Relaxed structures: Ag2Te

In Ag2Te, one Te atom in 8 was replaced by As, Sb or Bi. All runs used one cell of 24 atoms, in which the atoms and the lattice relaxed.

As substituting for Te in Ag2Te (P21/c), 1 in 8, relaxed in r2SCAN (VASP):
24
Lattice="0.0107 8.9358 -0.022 -4.7792 -0.0251 7.6194 7.9569 4.4781 -0.0401" pbc="T T T"
Te 2.005 5.122 0.216
Te 2.084 9.636 0.214
Ag 4.602 5.902 1.025
Ag 4.601 10.624 1.017
Ag -0.537 1.56 1.11
Ag -0.53 6.137 1.216
Ag 1.026 8.258 2.547
Ag 6.085 12.85 2.514
Ag 0.996 3.778 2.601
Ag 6.069 8.359 2.552
Te 3.565 7.303 3.5
Te 3.556 11.81 3.529
Te -0.377 1.596 4.077
Te -0.329 6.043 4.093
Ag -2.925 5.074 4.947
Ag 2.154 9.539 4.938
Ag -2.951 0.539 4.975
Ag 2.064 5.007 5.22
Ag -1.17 3.131 6.378
Ag 3.78 7.265 6.36
Ag -1.447 7.395 6.426
Ag 3.557 11.757 6.411
Te 1.17 8.238 7.34
As 1.212 3.741 7.481

As substituting for Te in Ag2Te (P21/c), 1 in 8, relaxed in PBEsol (VASP):
24
Lattice="-0.0079 8.7559 -0.047 -4.7156 -0.0363 7.5406 7.7934 4.3715 -0.0829" pbc="T T T"
Te 1.969 4.984 0.227
Te 2.034 9.407 0.198
Ag 4.511 5.818 0.991
Ag 4.509 10.386 0.999
Ag -0.51 1.541 1.089
Ag -0.512 6.014 1.168
Ag 5.916 12.576 2.402
Ag 0.962 8.093 2.501
Ag 5.904 8.171 2.456
Ag 0.944 3.701 2.568
Te 3.446 7.103 3.407
Te 3.439 11.533 3.421
Te -0.371 1.566 4.02
Te -0.341 5.924 4.022
Ag 2.106 9.339 4.844
Ag -2.886 0.53 4.934
Ag -2.871 4.955 4.9
Ag 2.037 4.936 5.11
Ag 3.646 7.114 6.248
Ag -1.25 2.957 6.318
Ag -1.479 7.188 6.321
Ag 3.444 11.513 6.278
Te 1.076 8.078 7.185
As 1.115 3.668 7.32

Sb substituting for Te in Ag2Te (P21/c), 1 in 8, relaxed in r2SCAN (VASP):
24
Lattice="0.0062 8.969 -0.0097 -4.8037 -0.0118 7.6898 7.9713 4.4901 -0.0492" pbc="T T T"
Te 2.015 5.142 0.217
Te 2.06 9.651 0.227
Ag 4.583 5.992 1.144
Ag 4.602 10.62 1.091
Ag -0.547 1.6 1.176
Ag -0.511 6.205 1.2
Ag 1.001 3.812 2.611
Ag 1.002 8.319 2.622
Ag 6.077 8.422 2.576
Ag 6.084 12.883 2.56
Te 3.544 7.36 3.552
Te 3.569 11.85 3.558
Te -0.366 1.608 4.095
Te -0.356 6.057 4.093
Ag -2.895 0.552 5.046
Ag -2.924 5.06 5.029
Ag 2.157 9.609 5.02
Ag 2.153 5.082 5.081
Ag 3.691 7.272 6.427
Ag 3.63 11.802 6.435
Ag -1.356 2.957 6.467
Ag -1.416 7.386 6.495
Sb 1.144 3.829 7.428
Te 1.144 8.297 7.42

Sb substituting for Te in Ag2Te (P21/c), 1 in 8, relaxed in PBEsol (VASP):
24
Lattice="0.0001 8.7826 -0.0217 -4.7692 -0.0187 7.6159 7.8249 4.3916 -0.1087" pbc="T T T"
Te 1.993 5.005 0.222
Te 2.024 9.421 0.218
Ag 4.507 5.903 1.096
Ag 4.515 10.398 1.056
Ag -0.519 1.585 1.165
Ag -0.499 6.056 1.177
Ag 5.925 8.232 2.488
Ag 5.936 12.608 2.467
Ag 0.941 3.748 2.561
Ag 0.941 8.157 2.558
Te 3.432 7.18 3.446
Te 3.457 11.577 3.45
Te -0.369 5.949 4.047
Te -0.378 1.587 4.054
Ag 2.101 9.388 4.922
Ag -2.865 0.545 4.999
Ag -2.888 4.954 4.981
Ag 2.101 4.968 4.976
Ag 3.558 7.124 6.301
Ag 3.518 11.542 6.309
Ag -1.413 2.848 6.382
Ag -1.456 7.2 6.394
Sb 1.056 3.754 7.283
Te 1.051 8.138 7.273

Bi substituting for Te in Ag2Te (P21/c), 1 in 8, relaxed in r2SCAN (VASP):
24
Lattice="0.0029 8.9999 -0.0461 -4.8185 -0.0416 7.7029 7.9949 4.503 -0.0668" pbc="T T T"
Te 2.056 5.129 0.233
Te 2.038 9.647 0.195
Ag -0.519 6.237 1.14
Ag 4.599 10.657 1.058
Ag -0.555 1.61 1.211
Ag 4.591 6.048 1.205
Ag 6.098 8.475 2.548
Ag 6.084 12.897 2.474
Ag 0.997 3.782 2.588
Ag 0.974 8.351 2.631
Te 3.541 7.449 3.545
Te 3.586 11.87 3.533
Te -0.364 6.062 4.044
Te -0.38 1.607 4.113
Ag 2.231 5.152 4.883
Ag -2.861 0.487 5.06
Ag -2.921 5.034 5.061
Ag 2.154 9.695 5.05
Ag 3.643 7.22 6.418
Ag 3.734 11.794 6.415
Ag -1.477 2.859 6.475
Ag -1.368 7.325 6.492
Bi 1.124 3.855 7.299
Te 1.148 8.296 7.407

Bi substituting for Te in Ag2Te (P21/c), 1 in 8, relaxed in PBEsol (VASP):
24
Lattice="0.017 8.8034 -0.0251 -4.7947 -0.0306 7.6395 7.8585 4.4167 -0.1209" pbc="T T T"
Te 2.043 5.002 0.239
Te 2.026 9.416 0.214
Ag 4.541 10.42 1.05
Ag -0.481 6.079 1.149
Ag -0.522 1.594 1.208
Ag 4.524 5.961 1.172
Ag 5.973 12.623 2.438
Ag 0.946 3.74 2.547
Ag 5.968 8.286 2.495
Ag 0.935 8.197 2.594
Te 3.498 11.598 3.446
Te 3.444 7.276 3.465
Te -0.369 5.956 4.028
Te -0.393 1.599 4.085
Ag 2.18 5.029 4.823
Ag -2.846 0.498 5.011
Ag -2.891 4.943 5.024
Ag 2.113 9.473 4.986
Ag 3.517 7.107 6.318
Ag 3.616 11.569 6.313
Ag -1.526 2.78 6.406
Ag -1.408 7.164 6.42
Bi 1.026 3.807 7.189
Te 1.058 8.156 7.302
